Relaxed structures: Ta2Mo5

Films of Ta2Mo5 were cut with (001) or (101) faces. Each has the bulk's composition, and bare surfaces. Indices refer to the conventional cell of the ordered crystal (I4/mmm). On the cubic axes of the simpler crystal in which Mo and Ta aren't told apart, (001) is of the type {100} and (101) is of the type {710}. The in-plane lattice was held at the bulk's, and all atoms relaxed.

The (001) surface of Ta2Mo5 (I4/mmm), 11.1 Å film, relaxed in r2SCAN (VASP):
7
Lattice="3.1884 0 0 0 3.1884 0 0 0 22.607" pbc="T T F"
Mo 0 0 6.624
Ta 1.594 1.594 8.095
Mo 0 0 9.749
Mo 1.594 1.594 11.303
Mo 0 0 12.858
Ta 1.594 1.594 14.512
Mo 0 0 15.983

The (001) surface of Ta2Mo5 (I4/mmm), 11.1 Å film, relaxed in PBEsol (Quantum ESPRESSO):
7
Lattice="3.1621 0 0 0 3.1621 0 0 0 22.607" pbc="T T F"
Mo 0 0 6.658
Ta 1.581 1.581 8.123
Mo 0 0 9.756
Mo 1.581 1.581 11.303
Mo 0 0 12.851
Ta 1.581 1.581 14.484
Mo 0 0 15.949

The (101) surface of Ta2Mo5 (I4/mmm), 9.4 Å film, relaxed in r2SCAN (VASP):
21
Lattice="3.1884 0 0 -1.5942 11.3209 0 0 0 21.9662" pbc="T T F"
Mo 1.594 1.126 6.661
Mo 1.594 4.673 7.127
Ta 1.594 7.727 7.514
Mo 1.594 10.935 7.824
Ta 0 2.714 8.23
Mo 0 5.867 8.727
Mo 0 9.085 9.15
Mo 1.594 0.865 9.623
Mo 1.594 4.12 10.111
Ta 1.594 7.285 10.545
Mo 1.594 10.422 10.983
Ta 0 2.238 11.421
Mo 0 5.403 11.855
Mo 0 8.658 12.343
Mo 1.594 0.439 12.816
Mo 1.594 3.656 13.239
Ta 1.594 6.809 13.736
Mo 1.594 9.909 14.142
Ta 0 1.796 14.452
Mo 0 4.85 14.839
Mo 0 8.397 15.306

The (101) surface of Ta2Mo5 (I4/mmm), 9.4 Å film, relaxed in PBEsol (Quantum ESPRESSO):
21
Lattice="3.1621 0 0 -1.581 11.2215 0 0 0 21.9662" pbc="T T F"
Mo 1.581 1.118 6.699
Mo 1.581 4.627 7.152
Ta 1.581 7.659 7.521
Mo 1.581 10.821 7.855
Ta 0 2.688 8.249
Mo 0 5.816 8.749
Mo 0 9.005 9.168
Mo 1.581 0.857 9.632
Mo 1.581 4.082 10.109
Ta 1.581 7.219 10.544
Mo 1.581 10.33 10.983
Ta 0 2.22 11.423
Mo 0 5.358 11.857
Mo 0 8.583 12.334
Mo 1.581 0.435 12.798
Mo 1.581 3.623 13.217
Ta 1.581 6.751 13.717
Mo 1.581 9.84 14.111
Ta 0 1.781 14.446
Mo 0 4.813 14.814
Mo 0 8.322 15.267
